Computed properties of BaLaC12 (P4/mmm)

This crystal was built from SrLaC12 (P4/mmm; itself made from LaB6 by substitution) by replacing Sr by Ba.

Structure relaxed by rev-vdW-DF2 in the program VASP.

Computing times, on virtual CPUs of a shared server
Method | k-points | One run
rev-vdW-DF2 (VASP) | 7×7×3 | 3.2 min on 6 CPUs
One run is the wall time to compute the 14-atom cell from scratch, at fixed geometry with those k-points, plus any analysis of its bands, orbitals and charges, which differs between methods.

A machine-learned potential finds that this structure, once disturbed, distorts and gains at least 944 meV per atom. The density of states is a broadened average over interpolated bands, and can be 20% or more from the value at the Fermi level itself. The orbitals' densities at the program's own Fermi level add up to more than the rev-vdW-DF2 density of states. Two such values in three are over 10% too low, and some by half. The formation energy's elemental references include diamond-cubic C. The k-mesh alone can make changes of about 3% in the density of states, so its trend here is hardly resolved. A review of the runs doubts the density of states, as the average over energy may be centred away from the program's own Fermi level.

Tetragonal, P4/mmm (No. 123), with a = 4.384 Å, c = 10.871 Å
C 2h (1/2, 1/2, 0.4418), 2h (1/2, 1/2, 0.1793), 8t (0.143, 1/2, 0.1862)
Ba 1a (0, 0, 0)
La 1b (0, 0, 1/2)

Method | Formation energy (eV/atom) | Volume per atom (Å³) | Density of states within 0.4 eV of E_F (states/eV per atom)
rev-vdW-DF2 | 1.458 | 14.93 | 0.66

It has no band gap in rev-vdW-DF2, and the states at the Fermi level are mainly La f and C p. In Quantum ESPRESSO, rev-vdW-DF2 gives a density of states within 0.4 eV of E_F of 0.57 states/eV per atom.

In rev-vdW-DF2 it is unstable against its elements.